Crystal record: Ca2Mn2CuO5 (Cmmm)

The starting structure is that of Sr2Cu3O5 (Cmmm), with the Cu on one of its sites replaced by Mn, and Sr replaced by Ca.

VASP relaxed the atoms and the lattice in PBE+U, with PBE PAW potentials (O, Ca_pv, Mn_pv, Cu), a 520 eV cutoff, Gaussian smearing of 0.05 eV, U = 3.9 eV on Mn d and 6×4×6 k-points along the computed cell's own vectors. r2SCAN was run once at that geometry, with no U, from the same starting spins. The spins are collinear and spin–orbit coupling is left out, so no moment has an orbital part. An atom's moment is the part within a sphere round it, so the atoms' moments needn't add up to the cell's. In a test, such moments on V to Ni lay typically 0.2 to 0.4 μB from measured ordered moments. In a test, a search of spin orders like the one below ended with antiparallel spins for three in four known antiferromagnets, and with parallel ones for seven in eight ferromagnets.

Computing times, on virtual CPUs of a shared Intel Xeon server
Method | k-points | Work | Runs | Total CPU time
PBE+U (VASP) | 6×4×6 | 1 cell of 20 atoms, relaxed | 12 | 6.9 h
r2SCAN (VASP) | 6×4×6 | 1 cell of 20 atoms, fixed geometry | 1 | 70 min
A total includes any relaxation, mostly from another method's geometry, and further runs for band edges, spin states, other properties or references, whose cells and meshes can differ.

A machine-learned potential finds that the relaxed structure, once disturbed, distorts and gains about 121 meV per atom or more. In a metal, r2SCAN tends to overstate moments. The PBE+U formation energy is against the pure elements, each relaxed by the same method but with no U on Mn. It includes the fitted corrections of Wang et al. (2021) that the Materials Project uses: −0.687 eV for each O and −1.668 eV for each Mn. In a test on known compounds, such values lay typically 0.05 eV per atom from measured enthalpies, and over 0.18 in one case of ten. It doesn't show whether the crystal is stable against other compounds.

The crystal is orthorhombic (Cmmm). Its 20-atom cell in JSON:
{"lattice_angstrom": [[4.0457, 0.0, 0.0], [0.0, 0.0, 6.4427], [2.0229, -9.9815, 0.0]], "species": ["O", "O", "O", "O", "O", "O", "O", "O", "O", "O", "Ca", "Ca", "Ca", "Ca", "Mn", "Mn", "Mn", "Mn", "Cu", "Cu"], "fractional": [[0.6968, 0.0, 0.6063], [0.3032, 0.0, 0.3937], [0.9017, 0.0, 0.1967], [0.0983, 0.0, 0.8033], [0.5, 0.0, 0.0], [0.6968, 0.5, 0.6063], [0.3032, 0.5, 0.3937], [0.9017, 0.5, 0.1967], [0.0983, 0.5, 0.8033], [0.5, 0.5, 0.0], [0.5911, 0.75, 0.8179], [0.4089, 0.75, 0.1821], [0.5911, 0.25, 0.8179], [0.4089, 0.25, 0.1821], [0.1983, 0.0, 0.6033], [0.8017, 0.0, 0.3967], [0.1983, 0.5, 0.6033], [0.8017, 0.5, 0.3967], [0.0, 0.0, 0.0], [0.0, 0.5, 0.0]]}

Spin moments in μB, in the same order of atoms:
PBE+U: −0.01 0.01 0.02 −0.02 0.00 0.01 −0.01 −0.02 0.02 0.00 0.00 0.00 0.00 0.00 4.38 −4.38 −4.38 4.38 0.00 0.00
r2SCAN: 0.02 −0.02 0.00 0.00 0.00 −0.02 0.02 0.00 0.00 0.00 0.00 0.00 0.00 0.00 4.18 −4.18 −4.18 4.18 0.00 0.00

Net spin moment of the 20-atom cell: PBE+U gives 0.00 μB, r2SCAN gives 0.00 μB
Formation energy: PBE+U gives −2.188 eV/atom
Volume: PBE+U gives 13.01 Å³ per atom

In PBE+U the state given has antiparallel spins that cancel, and no gap or one of under 0.1 eV. Its spins started with sizes of 5 μB on Mn. The cell was doubled to hold this order. The crystal was first relaxed from a start with parallel spins, and two other patterns of signs were then tried at that geometry. The lower lay 121 meV per atom of Mn below the first state, so it was relaxed in its turn and is the one given. The first had parallel spins, with a net moment of 18.47 μB for this cell. An order that wasn't tried may lie lower. The relaxation kept the symmetry of the atoms and their starting spins. Any distortions of under 0.02 Å were then averaged out.